Relaxed structures: Ge3Si

One point defect at a time was put into strained Ge3Si: Si vacancy; Ge vacancy (site 1 of 3); Si-on-Ge antisite (site 1 of 3). The perfect cell has 32 atoms. Its lattice was held, and the atoms relaxed.

Ge3Si (P21/m), under +2% of biaxial strain in the (001) plane ({10-10} on the underlying hexagonal axes), relaxed in PBEsol (GPAW):
{"group": "P2_1/m", "cell": {"a": 6.656, "b": 4.041, "c": 6.788, "beta": 90.01}, "sites": [["Ge", "2e", 0.0622, 0.75, 0.4135], ["Ge", "2e", 0.4303, 0.25, 0.9205], ["Ge", "2e", 0.4378, 0.75, 0.4164], ["Si", "2e", 0.0603, 0.25, 0.9231]]}

A neutral Ge vacancy (site 1 of 3) in Ge3Si (P21/m), under +2% of biaxial strain in the (001) plane ({10-10} on the underlying hexagonal axes), 32-atom cell, spin-polarized, relaxed in PBEsol (GPAW):
31
Lattice="-6.6573 0 6.7857 6.6545 0 6.7897 -6.6559 8.0822 -0.002" pbc="T T T"
Si -6.284 7.084 0.518
Ge -2.909 2.969 2.639
Ge -0.396 3.012 2.821
Ge -7.052 7.091 2.819
Ge -3.741 1.01 3.91
Ge -3.728 4.992 3.903
Ge 0.487 1.01 4.036
Ge -6.239 5.038 3.971
Ge 3.001 1.01 4.636
Ge -2.906 1.01 6.231
Ge -2.884 5.029 6.244
Ge -9.54 5.074 6.242
Si -0.461 1.01 6.266
Si -0.41 5.038 6.26
Si -7.066 5.065 6.258
Ge 2.903 2.833 7.03
Ge -3.753 7.27 7.028
Si -6.285 3.019 7.305
Si 0.412 3.017 7.292
Si -6.244 7.086 7.29
Ge -3.817 2.992 7.419
Ge -10.473 7.111 7.417
Ge -2.91 7.133 9.427
Ge -0.429 3.025 9.581
Ge -7.085 7.077 9.579
Ge -2.938 2.927 9.775
Ge -9.594 7.175 9.773
Ge -3.73 5.11 10.691
Ge 0.404 1.01 10.766
Ge -6.241 5.065 10.759
Si -0.422 1.01 13.035

A neutral Si-on-Ge antisite (site 1 of 3) in Ge3Si (P21/m), under +2% of biaxial strain in the (001) plane ({10-10} on the underlying hexagonal axes), 32-atom cell, relaxed in PBEsol (GPAW):
32
Lattice="-6.6573 0 6.7857 6.6545 0 6.7897 -6.6559 8.0822 -0.002" pbc="T T T"
Si -6.266 7.075 0.519
Ge -2.914 3.022 2.819
Ge -0.411 3.029 2.81
Ge -7.067 7.074 2.808
Ge -3.751 1.01 3.965
Ge 0.423 1.01 3.987
Ge 2.929 1.01 3.998
Ge -6.242 5.05 3.979
Ge -3.74 5.046 3.956
Ge -2.867 1.01 6.249
Si 3.787 1.01 6.247
Ge -9.521 5.051 6.246
Ge -2.865 5.052 6.248
Si -0.405 1.01 6.265
Si -0.4 5.048 6.266
Si -7.056 5.055 6.264
Si -6.268 3.027 7.307
Ge -3.802 3.029 7.332
Si 0.411 3.025 7.306
Ge 2.88 3 7.308
Ge -10.458 7.074 7.33
Si -6.245 7.077 7.304
Ge -3.776 7.103 7.306
Ge -2.915 3.028 9.62
Ge -0.413 3.03 9.59
Ge -9.571 7.075 9.618
Ge -7.069 7.072 9.588
Ge -2.915 7.08 9.606
Ge -3.741 5.057 10.743
Ge 0.4 1.01 10.774
Ge -6.243 5.053 10.766
Si -0.449 1.01 13.053
